Crystal record: SnCrO2F2 (C2/c)

The starting structure is that of SbFeO2F2 (C2/c), with Fe replaced by Cr, and Sb replaced by Sn.

VASP relaxed the atoms and the lattice in PBE+U, with PBE PAW potentials (O, F, Cr_pv, Sn_d), a 520 eV cutoff, Gaussian smearing of 0.05 eV, U = 3.7 eV on Cr d and 5×5×4 k-points along the computed cell's own vectors. r2SCAN was run once at that geometry, with no U, from the same starting spins. Its potential for Cr has the 3p shell in the core. The spins are collinear and spin–orbit coupling is left out, so no moment has an orbital part. An atom's moment is the part within a sphere round it, so the atoms' moments needn't add up to the cell's. In a test, such moments on V to Ni lay typically 0.2 to 0.4 μB from measured ordered moments. In a test, a search of spin orders like the one below ended with antiparallel spins for three in four known antiferromagnets, and with parallel ones for seven in eight ferromagnets.

Computing times, on virtual CPUs of a shared Intel Xeon server
Method | k-points | Work | Runs | Total CPU time
PBE+U (VASP) | 5×5×4 | 1 cell of 12 atoms, relaxed | 13 | 5.9 h
r2SCAN (VASP) | 5×5×4 | 1 cell of 12 atoms, fixed geometry | 1 | 80 min
A total includes any relaxation, mostly from another method's geometry, and further runs for band edges, spin states, other properties or references, whose cells and meshes can differ.

In a metal, r2SCAN tends to overstate moments. The PBE+U formation energy is against the pure elements, each relaxed by the same method but with no U on Cr. It includes the fitted corrections of Wang et al. (2021) that the Materials Project uses: −0.687 eV for each O, −0.462 eV for each F and −1.999 eV for each Cr. In a test on known compounds, such values lay typically 0.05 eV per atom from measured enthalpies, and over 0.18 in one case of ten. It doesn't show whether the crystal is stable against other compounds.

Property | Method and value
Net spin moment of the 12-atom cell | PBE+U gives 0.00 μB, r2SCAN gives 0.00 μB
Formation energy | PBE+U gives −2.346 eV/atom
Volume | PBE+U gives 14.39 Å³ per atom

In PBE+U the state given has antiparallel spins that cancel, and no gap or one of under 0.1 eV. Its spins started with sizes of 4 μB on Cr. The crystal was first relaxed from a start with parallel spins, and two other patterns of signs were then tried at that geometry. The lower lay 10 meV per atom of Cr below the first state, so it was relaxed in its turn and is the one given. The first had parallel spins, with a net moment of 5.72 μB for this cell. An order that wasn't tried may lie lower. The relaxation kept the symmetry of the atoms and their starting spins. Any distortions of under 0.02 Å were then averaged out.

The crystal is monoclinic (C2/c). Its 12-atom cell in extended XYZ format, in Å:
12
Lattice="6.0767 -2.4816 0.278 6.0767 2.4816 0.278 -1.098 0 5.6759" pbc="T T T"
O 6.203 -1.983 5.867
O 4.303 -1.983 3.203
O 4.852 1.983 0.365
O 6.752 1.983 3.029
F 8.278 0.044 1.684
F 3.327 0.044 1.71
F 2.778 -0.044 4.548
F 7.729 -0.044 4.522
Cr 3.038 1.241 0.139
Cr 2.489 -1.241 2.977
Sn 5.802 -1.703 1.697
Sn 5.253 1.703 4.535

Spin moments in μB, in the same order of atoms:
PBE+U: −0.03 0.03 −0.03 0.03 0.00 0.00 0.00 0.00 2.91 −2.91 0.00 0.00
r2SCAN: −0.03 0.03 −0.03 0.03 0.00 0.00 0.00 0.00 2.83 −2.83 0.00 0.00